Relaxed structures: CuGaSe2

Films of CuGaSe2 with (110) faces were cut to different thicknesses. Each has the bulk's composition, and bare surfaces. The in-plane lattice was held at the bulk's, and all atoms relaxed.

CuGaSe2 (I-42d), relaxed in PBEsol (GPAW):
{"group": "I-42d", "cell": {"a": 5.59, "c": 11.117}, "sites": [["Cu", "4a", 0, 0, 0], ["Ga", "4b", 0, 0, 0.5], ["Se", "8d", 0.2413, 0.75, 0.125]]}

The (110) surface of CuGaSe2 (I-42d), 5.9 Å film, relaxed in PBEsol (GPAW):
12
Lattice="6.8207 -0.0084 0 -2.2331 6.4448 0 0 0 17.0215" pbc="T T F"
Se 3.477 2.402 6.235
Se -1.112 5.623 6.488
Ga 3.162 0.274 7.175
Cu 5.4 3.331 7.173
Se 0.304 2.405 8.504
Cu 2.9 2.786 8.511
Se 2.413 5.364 8.517
Ga -2.206 6.425 8.511
Cu 3.201 0.246 9.848
Ga 5.361 3.358 9.847
Se -1.09 5.653 10.534
Se 3.452 2.366 10.787

The (110) surface of CuGaSe2 (I-42d), 7.9 Å film, relaxed in PBEsol (GPAW):
16
Lattice="6.8207 -0.0084 0 -2.2331 6.4448 0 0 0 18.9985" pbc="T T F"
Se 3.478 2.43 6.164
Se -1.085 5.647 6.488
Cu 5.376 3.374 7.079
Ga 3.182 0.338 7.154
Cu 2.538 2.944 8.292
Se 0.144 2.4 8.491
Ga -2.184 6.397 8.51
Se 2.375 5.442 8.592
Se 3.492 2.22 10.407
Ga -1.068 3.174 10.488
Se -0.973 5.622 10.508
Cu 1.421 6.167 10.707
Ga 2.065 3.56 11.844
Cu 6.493 0.152 11.92
Se 0.031 2.425 12.51
Se 2.362 5.652 12.835
